Relaxed structures: BaFeO3

In BaFeO3, one Fe atom in 6 (site 2 of 2) was replaced by Mn, Co or Ru. All runs used one cell of 30 atoms, in which the atoms and the lattice relaxed.

BaFeO3 (P63/mmc), spin-polarized, relaxed in r2SCAN (our DFT code):
{"group": "P6_3/mmc", "cell": {"a": 5.625, "c": 13.664}, "sites": [["Ba", "2b", 0, 0, 0.25], ["Ba", "4f", "1/3", "2/3", 0.0903], ["Fe", "2a", 0, 0, 0], ["Fe", "4f", "1/3", "2/3", 0.6561], ["O", "6h", 0.0437, 0.5219, 0.75], ["O", "12k", 0.1724, 0.3447, 0.5834]]}

BaFeO3 (P63/mmc), spin-polarized, relaxed in optPBE-vdW (VASP):
{"group": "P6_3/mmc", "cell": {"a": 5.677, "c": 13.816}, "sites": [["Ba", "2b", 0, 0, 0.25], ["Ba", "4f", "1/3", "2/3", 0.09], ["Fe", "2a", 0, 0, 0], ["Fe", "4f", "1/3", "2/3", 0.6562], ["O", "6h", 0.0393, 0.5196, 0.75], ["O", "12k", 0.1712, 0.3425, 0.5828]]}

Mn substituting for Fe (site 2 of 2) in BaFeO3 (P63/mmc), 1 in 6, spin-polarized, relaxed in r2SCAN (our DFT code):
30
Lattice="5.6374 0 0 -2.8187 4.8822 0 0 0 13.6998" pbc="T T T"
Fe 0 0 0.013
O 1.456 0.841 1.139
O 4.181 0.841 1.139
O 2.819 3.201 1.139
Ba 0 3.255 1.239
Fe 2.819 1.627 2.127
Ba 0 0 3.43
O 2.819 0.216 3.408
O 1.597 2.333 3.408
O 4.041 2.333 3.408
Fe 2.819 1.627 4.704
Ba 0 3.255 5.63
O 1.47 0.848 5.677
O 4.168 0.848 5.677
O 2.819 3.185 5.677
Fe 0 0 6.915
O 0 1.655 7.968
O -1.386 4.055 7.968
O 1.386 4.055 7.968
Ba 2.819 1.627 8.092
Mn 0 3.255 9.015
Ba 0 0 10.279
O -1.232 2.543 10.3
O 1.232 2.543 10.3
O 0 4.678 10.3
Fe 0 3.255 11.579
Ba 2.819 1.627 12.447
O 0 1.687 12.567
O -1.358 4.039 12.567
O 1.358 4.039 12.567

Mn substituting for Fe (site 2 of 2) in BaFeO3 (P63/mmc), 1 in 6, spin-polarized, relaxed in PBEsol (our DFT code):
30
Lattice="5.5847 0 0 -2.7923 4.8365 0 0 0 13.592" pbc="T T T"
Fe 0 0 0.005
O 1.434 0.828 1.121
O 4.151 0.828 1.121
O 2.792 3.181 1.121
Ba 0 3.224 1.227
Fe 2.792 1.612 2.113
Ba 0 0 3.4
O 2.792 0.192 3.384
O 1.563 2.322 3.384
O 4.022 2.322 3.384
Fe 2.792 1.612 4.664
O 1.441 0.832 5.649
O 4.144 0.832 5.649
Ba 0 3.224 5.588
O 2.792 3.173 5.649
Fe 0 0 6.83
O 0 1.634 7.904
O -1.378 4.02 7.904
O 1.378 4.02 7.904
Ba 2.792 1.612 8.029
Mn 0 3.224 8.942
Ba 0 0 10.192
O -1.235 2.511 10.217
O 1.235 2.511 10.217
O 0 4.65 10.217
Fe 0 3.224 11.486
Ba 2.792 1.612 12.347
O 0 1.657 12.478
O -1.357 4.008 12.478
O 1.357 4.008 12.478

Mn substituting for Fe (site 2 of 2) in BaFeO3 (P63/mmc), 1 in 6, spin-polarized, relaxed in optPBE-vdW (VASP):
30
Lattice="5.6874 0 0 -2.8437 4.9254 0 0 0 13.852" pbc="T T T"
Fe 0 0 0.011
O 1.46 0.843 1.143
O 4.227 0.843 1.143
O 2.844 3.24 1.143
Ba 0 3.284 1.25
Fe 2.844 1.642 2.153
O 2.844 0.196 3.445
O 1.592 2.365 3.445
O 4.096 2.365 3.445
Ba 0 0 3.47
Fe 2.844 1.642 4.758
O 1.473 0.85 5.748
O 4.214 0.85 5.748
O 2.844 3.225 5.748
Ba 0 3.284 5.696
Fe 0 0 6.994
O 0 1.666 8.055
O -1.401 4.092 8.055
O 1.401 4.092 8.055
Ba 2.844 1.642 8.173
Mn 0 3.284 9.125
Ba 0 0 10.393
O -1.258 2.557 10.405
O 1.258 2.557 10.405
O 0 4.736 10.405
Fe 0 3.284 11.71
Ba 2.844 1.642 12.589
O 0 1.689 12.713
O -1.381 4.081 12.713
O 1.381 4.081 12.713

Co substituting for Fe (site 2 of 2) in BaFeO3 (P63/mmc), 1 in 6, spin-polarized, relaxed in r2SCAN (our DFT code):
30
Lattice="5.6336 0 0 -2.8168 4.8789 0 0 0 13.6897" pbc="T T T"
O 1.46 0.843 1.138
O 4.173 0.843 1.138
O 2.817 3.193 1.138
Ba 0 3.253 1.233
Fe 2.817 1.626 2.137
Ba 0 0 3.436
O 2.817 0.212 3.388
O 1.592 2.333 3.388
O 4.041 2.333 3.388
Fe 2.817 1.626 4.729
O 1.479 0.854 5.658
O 4.155 0.854 5.658
O 2.817 3.171 5.658
Ba 0 3.253 5.679
Fe 0 0 6.991
O 0 1.652 7.956
O -1.386 4.053 7.956
O 1.386 4.053 7.956
Ba 2.817 1.626 8.102
Co 0 3.253 9.029
Ba 0 0 10.252
O -1.224 2.546 10.296
O 1.224 2.546 10.296
O 0 4.666 10.296
Fe 0 3.253 11.513
Ba 2.817 1.626 12.448
O 0 1.672 12.562
O -1.369 4.043 12.562
O 1.369 4.043 12.562
Fe 0 0 13.648

Co substituting for Fe (site 2 of 2) in BaFeO3 (P63/mmc), 1 in 6, spin-polarized, relaxed in PBEsol (our DFT code):
30
Lattice="5.5724 0 0 -2.7862 4.8258 0 0 0 13.5503" pbc="T T T"
O 1.434 0.828 1.121
O 4.138 0.828 1.121
O 2.786 3.17 1.121
Ba 0 3.217 1.222
Fe 2.786 1.609 2.122
Ba 0 0 3.398
O 2.786 0.191 3.377
O 1.559 2.317 3.377
O 4.014 2.317 3.377
Fe 2.786 1.609 4.681
O 1.436 0.829 5.64
O 4.136 0.829 5.64
Ba 0 3.217 5.578
O 2.786 3.167 5.64
Fe 0 0 6.856
O 0 1.632 7.871
O -1.373 4.01 7.871
O 1.373 4.01 7.871
Ba 2.786 1.609 8.011
Co 0 3.217 8.907
Ba 0 0 10.16
O -1.226 2.509 10.165
O 1.226 2.509 10.165
O 0 4.633 10.165
Fe 0 3.217 11.409
Ba 2.786 1.609 12.332
O 0 1.65 12.433
O -1.357 4.001 12.433
O 1.357 4.001 12.433
Fe 0 0 13.534

Co substituting for Fe (site 2 of 2) in BaFeO3 (P63/mmc), 1 in 6, spin-polarized, relaxed in optPBE-vdW (VASP):
30
Lattice="5.6765 0 0 -2.8383 4.916 0 0 0 13.8196" pbc="T T T"
O 1.46 0.843 1.142
O 4.217 0.843 1.142
O 2.838 3.23 1.142
Ba 0 3.277 1.243
Fe 2.838 1.639 2.164
O 2.838 0.194 3.44
O 1.587 2.361 3.44
O 4.09 2.361 3.44
Ba 0 0 3.468
Fe 2.838 1.639 4.775
O 1.47 0.848 5.741
O 4.207 0.848 5.741
O 2.838 3.219 5.741
Ba 0 3.277 5.697
Fe 0 0 7.017
O 0 1.662 8.029
O -1.399 4.085 8.029
O 1.399 4.085 8.029
Ba 2.838 1.639 8.164
Co 0 3.277 9.094
Ba 0 0 10.364
O -1.249 2.556 10.369
O 1.249 2.556 10.369
O 0 4.72 10.369
Fe 0 3.277 11.636
Ba 2.838 1.639 12.581
O 0 1.68 12.678
O -1.383 4.076 12.678
O 1.383 4.076 12.678
Fe 0 0 13.803

Ru substituting for Fe (site 2 of 2) in BaFeO3 (P63/mmc), 1 in 6, spin-polarized, relaxed in r2SCAN (our DFT code):
30
Lattice="5.653 0 0 -2.8265 4.8957 0 0 0 13.7968" pbc="T T T"
Fe 0 0 0.035
O 1.461 0.843 1.158
O 4.193 0.843 1.158
O 2.827 3.209 1.158
Ba 0 3.264 1.267
Fe 2.827 1.632 2.15
Ba 0 0 3.427
O 2.827 0.217 3.432
O 1.601 2.339 3.432
O 4.052 2.339 3.432
Fe 2.827 1.632 4.708
Ba 0 3.264 5.6
O 1.466 0.847 5.71
O 4.187 0.847 5.71
O 2.827 3.203 5.71
Fe 0 0 6.817
O 0 1.641 8.003
O -1.405 4.075 8.003
O 1.405 4.075 8.003
Ba 2.827 1.632 8.084
Ru 0 3.264 9.075
Ba 0 0 10.379
O -1.261 2.535 10.417
O 1.261 2.535 10.417
O 0 4.72 10.417
Fe 0 3.264 11.722
Ba 2.827 1.632 12.581
O 0 1.689 12.682
O -1.363 4.051 12.682
O 1.363 4.051 12.682

Ru substituting for Fe (site 2 of 2) in BaFeO3 (P63/mmc), 1 in 6, spin-polarized, relaxed in PBEsol (our DFT code) (doubtful):
30
Lattice="5.6004 0 0 -2.8002 4.85 0 0 0 13.6674" pbc="T T T"
Fe 0 0 0.036
O 1.436 0.829 1.136
O 4.165 0.829 1.136
O 2.8 3.192 1.136
Ba 0 3.233 1.245
Fe 2.8 1.617 2.128
Ba 0 0 3.381
O 2.8 0.193 3.41
O 1.567 2.329 3.41
O 4.033 2.329 3.41
Fe 2.8 1.617 4.662
Ba 0 3.233 5.493
O 1.439 0.831 5.684
O 4.161 0.831 5.684
O 2.8 3.189 5.684
Fe 0 0 6.743
O 0 1.607 7.954
Ba 2.8 1.617 8
O -1.409 4.047 7.954
O 1.409 4.047 7.954
Ru 0 3.233 8.952
Ba 0 0 10.308
O -1.251 2.511 10.291
O 1.251 2.511 10.291
O 0 4.678 10.291
Fe 0 3.233 11.613
Ba 2.8 1.617 12.48
O 0 1.663 12.57
O -1.36 4.019 12.57
O 1.36 4.019 12.57
